Relaxed structures: Ga2AlSb3

In Ga2AlSb3, every Sb atom was replaced by P or As. Each began in the structure of Ga2AlSb3, and the atoms and the lattice relaxed within its symmetry.

Ga2AlSb3 (I-4m2), relaxed in PW91 (VASP):
{"group": "I-4m2", "cell": {"a": 4.413, "c": 18.528}, "sites": [["Al", "2b", 0, 0, 0.5], ["Ga", "4e", 0, 0, 0.1669], ["Sb", "2c", 0, 0.5, 0.25], ["Sb", "4f", 0, 0.5, 0.5835]]}

Ga2AlSb3 (I-4m2), relaxed in r2SCAN+D3(BJ) (GPAW):
{"group": "I-4m2", "cell": {"a": 4.331, "c": 18.235}, "sites": [["Al", "2b", 0, 0, 0.5], ["Ga", "4e", 0, 0, 0.1672], ["Sb", "2c", 0, 0.5, 0.25], ["Sb", "4f", 0, 0.5, 0.584]]}

Ga2AlSb3 (I-4m2), relaxed in PBEsol (SIESTA):
{"group": "I-4m2", "cell": {"a": 4.368, "c": 18.355}, "sites": [["Al", "2b", 0, 0, 0.5], ["Ga", "4e", 0, 0, 0.167], ["Sb", "2c", 0, 0.5, 0.25], ["Sb", "4f", 0, 0.5, 0.5837]]}

Ga2AlP3 (I-4m2), relaxed in PBE (Quantum ESPRESSO):
{"group": "I-4m2", "cell": {"a": 3.896, "c": 16.487}, "sites": [["Al", "2b", 0, 0, 0.5], ["Ga", "4e", 0, 0, 0.1666], ["P", "2c", 0, 0.5, 0.25], ["P", "4f", 0, 0.5, 0.5829]]}

Ga2AlP3 (I-4m2), relaxed in r2SCAN+D3(BJ) (GPAW):
{"group": "I-4m2", "cell": {"a": 3.862, "c": 16.347}, "sites": [["Al", "2b", 0, 0, 0.5], ["Ga", "4e", 0, 0, 0.1667], ["P", "2c", 0, 0.5, 0.25], ["P", "4f", 0, 0.5, 0.5828]]}

Ga2AlP3 (I-4m2), relaxed in PBEsol (SIESTA):
{"group": "I-4m2", "cell": {"a": 3.876, "c": 16.403}, "sites": [["Al", "2b", 0, 0, 0.5], ["Ga", "4e", 0, 0, 0.1668], ["P", "2c", 0, 0.5, 0.25], ["P", "4f", 0, 0.5, 0.5832]]}

Ga2AlAs3 (I-4m2), relaxed in PBE (Quantum ESPRESSO):
{"group": "I-4m2", "cell": {"a": 4.072, "c": 17.136}, "sites": [["Al", "2b", 0, 0, 0.5], ["As", "2c", 0, 0.5, 0.25], ["As", "4f", 0, 0.5, 0.5827], ["Ga", "4e", 0, 0, 0.1665]]}

Ga2AlAs3 (I-4m2), relaxed in PW91 (VASP):
{"group": "I-4m2", "cell": {"a": 4.07, "c": 17.132}, "sites": [["Al", "2b", 0, 0, 0.5], ["As", "2c", 0, 0.5, 0.25], ["As", "4f", 0, 0.5, 0.5827], ["Ga", "4e", 0, 0, 0.1666]]}

Ga2AlAs3 (I-4m2), relaxed in r2SCAN+D3(BJ) (GPAW):
{"group": "I-4m2", "cell": {"a": 4.008, "c": 16.893}, "sites": [["Al", "2b", 0, 0, 0.5], ["As", "2c", 0, 0.5, 0.25], ["As", "4f", 0, 0.5, 0.583], ["Ga", "4e", 0, 0, 0.1667]]}

Ga2AlAs3 (I-4m2), relaxed in PBEsol (SIESTA):
{"group": "I-4m2", "cell": {"a": 4.04, "c": 17.008}, "sites": [["Al", "2b", 0, 0, 0.5], ["As", "2c", 0, 0.5, 0.25], ["As", "4f", 0, 0.5, 0.583], ["Ga", "4e", 0, 0, 0.1667]]}
